Relaxed structures: GaTaO4

A uniaxial stress strained GaTaO4 along [100]. Positive strain is tensile. Indices refer to the conventional cell of the ordered crystal (Cmmm). On the tetragonal axes of the simpler crystal in which Ga and Ta aren't told apart, [100] is of the type <110>. The atoms and the rest of the lattice relaxed, so that the only stress is the imposed one.

GaTaO4 (Cmmm), relaxed in r2SCAN (VASP):
{"group": "Cmmm", "cell": {"a": 6.485, "b": 6.672, "c": 3.034}, "sites": [["Ga", "2a", 0, 0, 0], ["O", "4h", 0.1957, 0, 0.5], ["O", "4i", 0, 0.306, 0], ["Ta", "2c", 0, 0.5, 0.5]]}

GaTaO4 (Cmmm), relaxed in rSCAN (VASP):
{"group": "Cmmm", "cell": {"a": 6.476, "b": 6.657, "c": 3.031}, "sites": [["Ga", "2a", 0, 0, 0], ["O", "4h", 0.1956, 0, 0.5], ["O", "4i", 0, 0.3058, 0], ["Ta", "2c", 0, 0.5, 0.5]]}

GaTaO4 (Cmmm), +1% uniaxial strain along [100], relaxed in r2SCAN (VASP):
{"group": "Cmmm", "cell": {"a": 6.55, "b": 6.672, "c": 3.027}, "sites": [["Ga", "2a", 0, 0, 0], ["O", "4h", 0.1967, 0, 0.5], ["O", "4i", 0, 0.3059, 0], ["Ta", "2c", 0, 0.5, 0.5]]}

GaTaO4 (Cmmm), +1% uniaxial strain along [100], relaxed in PBEsol (VASP):
{"group": "Cmmm", "cell": {"a": 6.552, "b": 6.697, "c": 3.015}, "sites": [["Ga", "2a", 0, 0, 0], ["O", "4h", 0.1966, 0, 0.5], ["O", "4i", 0, 0.3064, 0], ["Ta", "2c", 0, 0.5, 0.5]]}

GaTaO4 (Cmmm), +1% uniaxial strain along [100], relaxed in rSCAN (VASP):
{"group": "Cmmm", "cell": {"a": 6.541, "b": 6.656, "c": 3.024}, "sites": [["Ga", "2a", 0, 0, 0], ["O", "4h", 0.1966, 0, 0.5], ["O", "4i", 0, 0.3057, 0], ["Ta", "2c", 0, 0.5, 0.5]]}

GaTaO4 (Cmmm), +2% uniaxial strain along [100], relaxed in r2SCAN (VASP):
{"group": "Cmmm", "cell": {"a": 6.615, "b": 6.669, "c": 3.022}, "sites": [["Ga", "2a", 0, 0, 0], ["O", "4h", 0.1976, 0, 0.5], ["O", "4i", 0, 0.3058, 0], ["Ta", "2c", 0, 0.5, 0.5]]}

GaTaO4 (Cmmm), +2% uniaxial strain along [100], relaxed in PBEsol (VASP):
{"group": "Cmmm", "cell": {"a": 6.617, "b": 6.696, "c": 3.01}, "sites": [["Ga", "2a", 0, 0, 0], ["O", "4h", 0.1976, 0, 0.5], ["O", "4i", 0, 0.3063, 0], ["Ta", "2c", 0, 0.5, 0.5]]}

GaTaO4 (Cmmm), +2% uniaxial strain along [100], relaxed in rSCAN (VASP):
{"group": "Cmmm", "cell": {"a": 6.606, "b": 6.655, "c": 3.018}, "sites": [["Ga", "2a", 0, 0, 0], ["O", "4h", 0.1976, 0, 0.5], ["O", "4i", 0, 0.3056, 0], ["Ta", "2c", 0, 0.5, 0.5]]}

GaTaO4 (Cmmm), +3% uniaxial strain along [100], relaxed in r2SCAN (VASP):
{"group": "Cmmm", "cell": {"a": 6.668, "b": 6.679, "c": 3.016}, "sites": [["Ga", "2a", 0, 0, 0], ["O", "4g", 0.1943, 0.5, 0], ["O", "4j", 0, 0.1985, 0.5], ["Ta", "2c", 0, 0.5, 0.5]]}

GaTaO4 (Cmmm), +3% uniaxial strain along [100], relaxed in PBEsol (VASP):
{"group": "Cmmm", "cell": {"a": 6.681, "b": 6.695, "c": 3.005}, "sites": [["Ga", "2a", 0, 0, 0], ["O", "4h", 0.1986, 0, 0.5], ["O", "4i", 0, 0.3061, 0], ["Ta", "2c", 0, 0.5, 0.5]]}

GaTaO4 (Cmmm), +3% uniaxial strain along [100], relaxed in rSCAN (VASP):
{"group": "Cmmm", "cell": {"a": 6.652, "b": 6.67, "c": 3.013}, "sites": [["Ga", "2a", 0, 0, 0], ["O", "4g", 0.1945, 0.5, 0], ["O", "4j", 0, 0.1985, 0.5], ["Ta", "2c", 0, 0.5, 0.5]]}

GaTaO4 (Cmmm), +3% uniaxial strain along [100], other dimensions held, relaxed in r2SCAN (VASP):
{"group": "Cmmm", "cell": {"a": 6.672, "b": 6.679, "c": 3.034}, "sites": [["Ga", "2a", 0, 0, 0], ["O", "4g", 0.1938, 0.5, 0], ["O", "4j", 0, 0.1984, 0.5], ["Ta", "2c", 0, 0.5, 0.5]]}

GaTaO4 (Cmmm), +3% uniaxial strain along [100], other dimensions held, relaxed in PBEsol (VASP):
{"group": "Cmmm", "cell": {"a": 6.681, "b": 6.697, "c": 3.022}, "sites": [["Ga", "2a", 0, 0, 0], ["O", "4h", 0.1984, 0, 0.5], ["O", "4i", 0, 0.3067, 0], ["Ta", "2c", 0, 0.5, 0.5]]}

GaTaO4 (Cmmm), +3% uniaxial strain along [100], other dimensions held, relaxed in rSCAN (VASP):
{"group": "Cmmm", "cell": {"a": 6.657, "b": 6.67, "c": 3.031}, "sites": [["Ga", "2a", 0, 0, 0], ["O", "4g", 0.194, 0.5, 0], ["O", "4j", 0, 0.1984, 0.5], ["Ta", "2c", 0, 0.5, 0.5]]}
